Relaxed structures: Cs2AuCl

In Cs2AuCl, every Cl atom was replaced by Br or I. Each began in the structure of Cs2AuCl, and the atoms and the lattice relaxed within its symmetry.

Cs2AuCl (R-3m), relaxed in PBEsol (Quantum ESPRESSO):
{"group": "R-3m", "cell": {"a": 4.917, "c": 24.568}, "sites": [["Au", "3a", 0, 0, 0], ["Cl", "3b", 0, 0, 0.5], ["Cs", "6c", 0, 0, 0.2464]]}

Cs2AuCl (R-3m), relaxed in r2SCAN (VASP):
{"group": "R-3m", "cell": {"a": 5.024, "c": 24.988}, "sites": [["Au", "3a", 0, 0, 0], ["Cl", "3b", 0, 0, 0.5], ["Cs", "6c", 0, 0, 0.2459]]}

Cs2AuCl (R-3m), relaxed in vdW-DF2 (VASP):
{"group": "R-3m", "cell": {"a": 5.122, "c": 25.333}, "sites": [["Au", "3a", 0, 0, 0], ["Cl", "3b", 0, 0, 0.5], ["Cs", "6c", 0, 0, 0.2447]]}

Cs2AuBr (R-3m), relaxed in PBEsol (Quantum ESPRESSO):
{"group": "R-3m", "cell": {"a": 5.043, "c": 24.932}, "sites": [["Au", "3a", 0, 0, 0], ["Br", "3b", 0, 0, 0.5], ["Cs", "6c", 0, 0, 0.2503]]}

Cs2AuBr (R-3m), relaxed in r2SCAN (VASP):
{"group": "R-3m", "cell": {"a": 5.152, "c": 25.441}, "sites": [["Au", "3a", 0, 0, 0], ["Br", "3b", 0, 0, 0.5], ["Cs", "6c", 0, 0, 0.2498]]}

Cs2AuBr (R-3m), relaxed in vdW-DF2 (VASP):
{"group": "R-3m", "cell": {"a": 5.256, "c": 25.852}, "sites": [["Au", "3a", 0, 0, 0], ["Br", "3b", 0, 0, 0.5], ["Cs", "6c", 0, 0, 0.2488]]}

Cs2AuI (R-3m), relaxed in PBEsol (Quantum ESPRESSO):
{"group": "R-3m", "cell": {"a": 5.207, "c": 25.626}, "sites": [["Au", "3a", 0, 0, 0], ["Cs", "6c", 0, 0, 0.2559], ["I", "3b", 0, 0, 0.5]]}

Cs2AuI (R-3m), relaxed in r2SCAN (VASP):
{"group": "R-3m", "cell": {"a": 5.329, "c": 26.179}, "sites": [["Au", "3a", 0, 0, 0], ["Cs", "6c", 0, 0, 0.2555], ["I", "3b", 0, 0, 0.5]]}

Cs2AuI (R-3m), relaxed in vdW-DF2 (VASP):
{"group": "R-3m", "cell": {"a": 5.426, "c": 26.66}, "sites": [["Au", "3a", 0, 0, 0], ["Cs", "6c", 0, 0, 0.2545], ["I", "3b", 0, 0, 0.5]]}

Cs2AuBr (R-3m), held on the lattice of Cs2AuCl, relaxed in HSE06 (VASP):
{"group": "R-3m", "cell": {"a": 5.094, "c": 25.325}, "sites": [["Au", "3a", 0, 0, 0], ["Br", "3b", 0, 0, 0.5], ["Cs", "6c", 0, 0, 0.2489]]}

Cs2AuBr (R-3m), held on the lattice of Cs2AuCl, relaxed in PBEsol (Quantum ESPRESSO):
{"group": "R-3m", "cell": {"a": 4.917, "c": 24.566}, "sites": [["Au", "3a", 0, 0, 0], ["Br", "3b", 0, 0, 0.5], ["Cs", "6c", 0, 0, 0.2507]]}

Cs2AuBr (R-3m), held on the lattice of Cs2AuCl, relaxed in r2SCAN (VASP):
{"group": "R-3m", "cell": {"a": 5.024, "c": 24.99}, "sites": [["Au", "3a", 0, 0, 0], ["Br", "3b", 0, 0, 0.5], ["Cs", "6c", 0, 0, 0.2503]]}

Cs2AuBr (R-3m), held on the lattice of Cs2AuCl, relaxed in vdW-DF2 (VASP):
{"group": "R-3m", "cell": {"a": 5.122, "c": 25.333}, "sites": [["Au", "3a", 0, 0, 0], ["Br", "3b", 0, 0, 0.5], ["Cs", "6c", 0, 0, 0.2492]]}
